Relaxed structures: Hf3Zr2CN4

Biaxial strain was applied to Hf3Zr2CN4 in the (10-10) plane. Positive strain is tensile. The atoms and the rest of the lattice relaxed, so that the only stress is the imposed one.

Hf3Zr2CN4 (R3m), -1% biaxial strain in the (10-10) plane, relaxed in PBEsol (VASP):
{"group": "Cm", "cell": {"a": 5.607, "b": 3.181, "c": 13.094, "beta": 97.97}, "sites": [["C", "2a", 0.4995, 0, 0.499], ["Hf", "2a", 0.1996, 0, 0.5986], ["Hf", "2a", 0.2998, 0.5, 0.4003], ["Hf", "2a", 0.4003, 0, 0.1993], ["N", "2a", 0.0995, 0, 0.2968], ["N", "2a", 0.2019, 0.5, 0.1048], ["N", "2a", 0.2999, 0, 0.9], ["N", "2a", 0.3992, 0.5, 0.6994], ["Zr", "2a", 0.0004, 0, 0.0005], ["Zr", "2a", 0.0999, 0.5, 0.8013]]}

Hf3Zr2CN4 (R3m), +1% biaxial strain in the (10-10) plane, relaxed in PBEsol (VASP):
{"group": "Cm", "cell": {"a": 5.525, "b": 3.245, "c": 13.364, "beta": 98.12}, "sites": [["C", "2a", 0.0002, 0.5, 0.5011], ["Hf", "2a", 0.1009, 0.5, 0.8005], ["Hf", "2a", 0.1993, 0, 0.5993], ["Hf", "2a", 0.3007, 0.5, 0.4019], ["N", "2a", 0.0997, 0, 0.301], ["N", "2a", 0.1999, 0.5, 0.1001], ["N", "2a", 0.2986, 0, 0.8947], ["N", "2a", 0.4015, 0.5, 0.7031], ["Zr", "2a", 0.0001, 0, 0.9995], ["Zr", "2a", 0.399, 0, 0.1989]]}

Hf3Zr2CN4 (R3m), +2% biaxial strain in the (10-10) plane, relaxed in PBEsol (VASP):
{"group": "Cm", "cell": {"a": 5.487, "b": 3.277, "c": 13.497, "beta": 98.16}, "sites": [["C", "2a", 0.0001, 0.5, 0.5011], ["Hf", "2a", 0.1016, 0.5, 0.8004], ["Hf", "2a", 0.1987, 0, 0.599], ["Hf", "2a", 0.3009, 0.5, 0.4021], ["N", "2a", 0.0993, 0, 0.3012], ["N", "2a", 0.1998, 0.5, 0.1001], ["N", "2a", 0.2989, 0, 0.8945], ["N", "2a", 0.4019, 0.5, 0.703], ["Zr", "2a", 0.0004, 0, 0.9995], ["Zr", "2a", 0.3984, 0, 0.199]]}

Hf3Zr2CN4 (R3m), +2% biaxial strain in the (10-10) plane, other dimensions held, relaxed in PBEsol (VASP):
{"group": "Cm", "cell": {"a": 5.565, "b": 3.277, "c": 13.489, "beta": 97.9}, "sites": [["C", "2a", 0.4998, 0, 0.4989], ["Hf", "2a", 0.1988, 0, 0.5979], ["Hf", "2a", 0.3013, 0.5, 0.4011], ["Hf", "2a", 0.399, 0, 0.1994], ["N", "2a", 0.0984, 0, 0.2968], ["N", "2a", 0.2016, 0.5, 0.1057], ["N", "2a", 0.3, 0, 0.8998], ["N", "2a", 0.4002, 0.5, 0.6989], ["Zr", "2a", 0.1011, 0.5, 0.8011], ["Zr", "2a", 0.4998, 0.5, 0.0004]]}
